Relaxed structures: Mo2N

In Mo2N, every Mo atom was replaced by Ti, V, Ta or W. Each began in the structure of Mo2N, and the atoms and the lattice relaxed within its symmetry.

Ta2N (I41/amd), relaxed in PBEsol (Quantum ESPRESSO):
{"group": "I4_1/amd", "origin": 2, "cell": {"a": 4.373, "c": 8.129}, "sites": [["N", "4b", 0, 0.25, 0.375], ["Ta", "8e", 0, 0.25, 0.1115]]}

V2N (I41/amd), held on the lattice of Mo2N, relaxed in PBEsol (Quantum ESPRESSO):
{"group": "I4_1/amd", "origin": 2, "cell": {"a": 4.217, "c": 7.948}, "sites": [["N", "4b", 0, 0.25, 0.375], ["V", "8e", 0, 0.25, 0.1341]]}
